Crystal record: SrCu2GeS3Se (P1)

SrCu2GeS3Se was derived from SrAg2GeS3Se (P1) by replacing Ag by Cu.

The geometry is from PBEsol (our DFT code, 420 eV cutoff). Single-point runs followed with the hybrid HSE06 (VASP). Values from the machine-learned potential PET-OMat-S+D3(BJ) and r2SCAN (our DFT code) follow a separate relaxation.

Computing times, on virtual CPUs of a shared AMD EPYC server
Method | k-points | One run
PBEsol (our DFT code) | 5×5×5 | 84 s on 1 CPU
r2SCAN (our DFT code) | 5×5×5 | 64 s on 1 CPU
MS0 (VASP) | 5×5×5 | not given
HSE06 (VASP) | 3×3×3 | not given
PET-OMat-S+D3(BJ) | n/a | under 1 s on 1 CPU
One run is the wall time to compute the 8-atom cell from scratch, at fixed geometry with those k-points, plus any analysis of its bands, orbitals and charges, which differs between methods.

The formation energy's elemental references include the S8 molecule.

Triclinic, P1 (No. 1), with a = 5.955 Å, b = 6.016 Å, c = 6.128 Å, α = 106.8°, β = 103.2°, γ = 117.7°
S (0.897, 0.454, 0.793), (0.363, 0.566, 0.467), (0.259, 0.117, 0.805)
Ge (0.297, 0.505, 0.798)
Se (0.699, 0.923, 0.154)
Sr (0.816, 0.528, 0.306)
Cu (0.923, 0.862, 0.896), (0.566, 0.024, 0.712)

Ge has 3 S at 2.25 and 1 Se at 2.38 Å.

Band gap (eV): PBEsol gives 0.84, HSE06 gives 1.94, r2SCAN gives 1.19
Formation energy (eV/atom): PBEsol gives −0.769, PET-OMat-S+D3(BJ) gives −0.796, r2SCAN gives −0.891
Volume per atom (Å³): PBEsol gives 21.02, PET-OMat-S+D3(BJ) gives 20.84, r2SCAN gives 21.92
Bulk modulus (GPa): PBEsol gives 42, PET-OMat-S+D3(BJ) gives 45, r2SCAN gives 44
Harmonic-mean electron mass (m_e): PBEsol gives 0.417, r2SCAN gives 0.467
Harmonic-mean hole mass (m_e): PBEsol gives 1.17, r2SCAN gives 1.04

In PBEsol the gap is direct; the valence edge is mainly Cu d and S p.

At 0 K, PBEsol finds a vibration that is very soft or unstable, though r2SCAN finds no imaginary vibration at the zone centre.